Relaxed structures: ZrCoBi

Films of ZrCoBi with (110) faces were cut to different thicknesses. Each has the bulk's composition, and bare surfaces. The in-plane lattice was held at the bulk's, and all atoms relaxed.

The (110) surface of ZrCoBi (F-43m), 4.4 Å film, relaxed in r2SCAN (our DFT code):
6
Lattice="6.184 0 0 0 4.3728 0 0 0 15.2005" pbc="T T F"
Bi 0.016 2.186 6.168
Co 4.635 0 6.765
Zr 3.079 2.186 6.806
Zr 6.171 0 8.395
Co 1.543 2.186 8.436
Bi 3.108 0 9.032

The (110) surface of ZrCoBi (F-43m), 4.4 Å film, relaxed in PBE (GPAW):
6
Lattice="6.2165 0 0 0 4.3957 0 0 0 15.2005" pbc="T T F"
Bi 0.022 2.198 6.167
Co 4.642 0 6.743
Zr 3.107 2.198 6.79
Zr 6.215 0 8.411
Co 1.534 2.198 8.458
Bi 3.13 0 9.034

The (110) surface of ZrCoBi (F-43m), 6.6 Å film, relaxed in r2SCAN (our DFT code):
9
Lattice="6.184 0 0 0 4.3728 0 0 0 17.401" pbc="T T F"
Bi 0.094 2.186 6.29
Zr 3.175 2.186 6.65
Co 4.603 0 6.711
Bi 2.925 0 8.701
Zr 6.019 0 8.701
Co 1.595 2.186 8.701
Co 4.603 0 10.69
Zr 3.175 2.186 10.751
Bi 0.094 2.186 11.111

The (110) surface of ZrCoBi (F-43m), 6.6 Å film, relaxed in PBE (GPAW):
9
Lattice="6.2165 0 0 0 4.3957 0 0 0 17.401" pbc="T T F"
Bi 0.103 2.198 6.271
Zr 3.19 2.198 6.633
Co 4.623 0 6.686
Bi 2.942 0 8.701
Zr 6.055 0 8.701
Co 1.592 2.198 8.701
Co 4.623 0 10.715
Zr 3.19 2.198 10.768
Bi 0.103 2.198 11.13

The (110) surface of ZrCoBi (F-43m), 8.8 Å film, relaxed in r2SCAN (our DFT code):
12
Lattice="6.184 0 0 0 4.3728 0 0 0 19.6015" pbc="T T F"
Bi 0.092 2.186 6.251
Co 4.613 0 6.741
Zr 3.156 2.186 6.704
Zr 6.115 0 8.589
Co 1.559 2.186 8.643
Bi 3.017 0 8.822
Bi 6.109 2.186 10.779
Co 4.651 0 10.959
Zr 3.023 2.186 11.013
Zr 0.064 0 12.898
Co 1.521 2.186 12.861
Bi 3.184 0 13.351

The (110) surface of ZrCoBi (F-43m), 8.8 Å film, relaxed in PBE (GPAW):
12
Lattice="6.2165 0 0 0 4.3957 0 0 0 19.6015" pbc="T T F"
Bi 0.093 2.198 6.229
Co 4.63 0 6.713
Zr 3.172 2.198 6.683
Zr 6.153 0 8.583
Co 1.565 2.198 8.634
Bi 3.037 0 8.817
Bi 6.145 2.198 10.784
Co 4.674 0 10.967
Zr 3.044 2.198 11.019
Zr 0.064 0 12.918
Co 1.521 2.198 12.888
Bi 3.201 0 13.372

The (110) surface of ZrCoBi (F-43m), 11.0 Å film, relaxed in r2SCAN (our DFT code):
15
Lattice="6.184 0 0 0 4.3728 0 0 0 21.8021" pbc="T T F"
Bi 0.108 2.186 6.278
Co 4.628 0 6.734
Zr 3.172 2.186 6.693
Zr 6.089 0 8.64
Co 1.57 2.186 8.674
Bi 2.999 0 8.775
Co 4.597 0 10.901
Bi 0.002 2.186 10.901
Zr 3.104 2.186 10.901
Bi 2.999 0 13.027
Co 1.57 2.186 13.128
Zr 6.089 0 13.162
Co 4.628 0 15.068
Zr 3.172 2.186 15.109
Bi 0.108 2.186 15.524

The (110) surface of ZrCoBi (F-43m), 11.0 Å film, relaxed in PBE (GPAW):
15
Lattice="6.2165 0 0 0 4.3957 0 0 0 21.8021" pbc="T T F"
Bi 0.111 2.198 6.247
Co 4.646 0 6.7
Zr 3.19 2.198 6.668
Zr 6.124 0 8.626
Co 1.574 2.198 8.659
Bi 3.016 0 8.764
Co 4.624 0 10.901
Bi 0.005 2.198 10.901
Zr 3.122 2.198 10.901
Bi 3.016 0 13.038
Co 1.574 2.198 13.143
Zr 6.124 0 13.176
Co 4.646 0 15.102
Zr 3.19 2.198 15.134
Bi 0.111 2.198 15.555
